Relaxed structures: Pt3SeS5

In Pt3SeS5, every Pt atom was replaced by Ge, Pd or Sn. Each began in the structure of Pt3SeS5, and the atoms and the lattice relaxed within its symmetry.

Pt3SeS5 (P3m1), relaxed in r2SCAN+D3(BJ):
{"group": "P3m1", "cell": {"a": 3.578, "c": 15.386}, "sites": [["Pt", "1a", 0, 0, 0.324], ["Pt", "1a", 0, 0, 0.6741], ["Pt", "1a", 0, 0, 0.9991], ["S", "1b", "1/3", "2/3", 0.0776], ["S", "1b", "1/3", "2/3", 0.7525], ["S", "1c", "2/3", "1/3", 0.2443], ["S", "1c", "2/3", "1/3", 0.5953], ["S", "1c", "2/3", "1/3", 0.9206], ["Se", "1b", "1/3", "2/3", 0.4125]]}

Pt3SeS5 (P3m1), relaxed in rVV10:
{"group": "P3m1", "cell": {"a": 3.656, "c": 15.206}, "sites": [["Pt", "1a", 0, 0, 0.3252], ["Pt", "1a", 0, 0, 0.6729], ["Pt", "1a", 0, 0, 0.9989], ["S", "1b", "1/3", "2/3", 0.0796], ["S", "1b", "1/3", "2/3", 0.7536], ["S", "1c", "2/3", "1/3", 0.2432], ["S", "1c", "2/3", "1/3", 0.592], ["S", "1c", "2/3", "1/3", 0.9183], ["Se", "1b", "1/3", "2/3", 0.4163]]}

Ge3SeS5 (P3m1), relaxed in r2SCAN+D3(BJ):
{"group": "P3m1", "cell": {"a": 3.439, "c": 17.774}, "sites": [["Ge", "1a", 0, 0, 0.3276], ["Ge", "1a", 0, 0, 0.6704], ["Ge", "1a", 0, 0, 0.9994], ["S", "1b", "1/3", "2/3", 0.0765], ["S", "1b", "1/3", "2/3", 0.7474], ["S", "1c", "2/3", "1/3", 0.2502], ["S", "1c", "2/3", "1/3", 0.5931], ["S", "1c", "2/3", "1/3", 0.9222], ["Se", "1b", "1/3", "2/3", 0.4131]]}

Ge3SeS5 (P3m1), relaxed in rVV10:
{"group": "P3m1", "cell": {"a": 3.516, "c": 17.624}, "sites": [["Ge", "1a", 0, 0, 0.3259], ["Ge", "1a", 0, 0, 0.6717], ["Ge", "1a", 0, 0, 0.9988], ["S", "1b", "1/3", "2/3", 0.0786], ["S", "1b", "1/3", "2/3", 0.7512], ["S", "1c", "2/3", "1/3", 0.2463], ["S", "1c", "2/3", "1/3", 0.5916], ["S", "1c", "2/3", "1/3", 0.9192], ["Se", "1b", "1/3", "2/3", 0.4169]]}

Pd3SeS5 (P3m1), relaxed in rVV10:
{"group": "P3m1", "cell": {"a": 3.663, "c": 14.486}, "sites": [["Pd", "1a", 0, 0, 0.3261], ["Pd", "1a", 0, 0, 0.6716], ["Pd", "1a", 0, 0, 0.999], ["S", "1b", "1/3", "2/3", 0.0841], ["S", "1b", "1/3", "2/3", 0.757], ["S", "1c", "2/3", "1/3", 0.24], ["S", "1c", "2/3", "1/3", 0.586], ["S", "1c", "2/3", "1/3", 0.914], ["Se", "1b", "1/3", "2/3", 0.4221]]}

Sn3SeS5 (P3m1), relaxed in r2SCAN+D3(BJ):
{"group": "P3m1", "cell": {"a": 3.687, "c": 17.998}, "sites": [["S", "1b", "1/3", "2/3", 0.0798], ["S", "1b", "1/3", "2/3", 0.751], ["S", "1c", "2/3", "1/3", 0.2466], ["S", "1c", "2/3", "1/3", 0.5896], ["S", "1c", "2/3", "1/3", 0.9184], ["Se", "1b", "1/3", "2/3", 0.4172], ["Sn", "1a", 0, 0, 0.3277], ["Sn", "1a", 0, 0, 0.6704], ["Sn", "1a", 0, 0, 0.9992]]}

Sn3SeS5 (P3m1), relaxed in rVV10:
{"group": "P3m1", "cell": {"a": 3.773, "c": 17.623}, "sites": [["S", "1b", "1/3", "2/3", 0.083], ["S", "1b", "1/3", "2/3", 0.7548], ["S", "1c", "2/3", "1/3", 0.2426], ["S", "1c", "2/3", "1/3", 0.5867], ["S", "1c", "2/3", "1/3", 0.9151], ["Se", "1b", "1/3", "2/3", 0.4206], ["Sn", "1a", 0, 0, 0.3271], ["Sn", "1a", 0, 0, 0.671], ["Sn", "1a", 0, 0, 0.9991]]}

Ge3SeS5 (P3m1), held on the lattice of Pt3SeS5, relaxed in r2SCAN+D3(BJ):
{"group": "P3m1", "cell": {"a": 3.579, "c": 15.381}, "sites": [["Ge", "1a", 0, 0, 0.3258], ["Ge", "1a", 0, 0, 0.6722], ["Ge", "1a", 0, 0, 0.9993], ["S", "1b", "1/3", "2/3", 0.0843], ["S", "1b", "1/3", "2/3", 0.7572], ["S", "1c", "2/3", "1/3", 0.2398], ["S", "1c", "2/3", "1/3", 0.5867], ["S", "1c", "2/3", "1/3", 0.9142], ["Se", "1b", "1/3", "2/3", 0.4204]]}

Ge3SeS5 (P3m1), held on the lattice of Pt3SeS5, relaxed in rVV10:
{"group": "P3m1", "cell": {"a": 3.656, "c": 15.206}, "sites": [["Ge", "1a", 0, 0, 0.3254], ["Ge", "1a", 0, 0, 0.6726], ["Ge", "1a", 0, 0, 0.9993], ["S", "1b", "1/3", "2/3", 0.0879], ["S", "1b", "1/3", "2/3", 0.7609], ["S", "1c", "2/3", "1/3", 0.2357], ["S", "1c", "2/3", "1/3", 0.5832], ["S", "1c", "2/3", "1/3", 0.9108], ["Se", "1b", "1/3", "2/3", 0.4242]]}
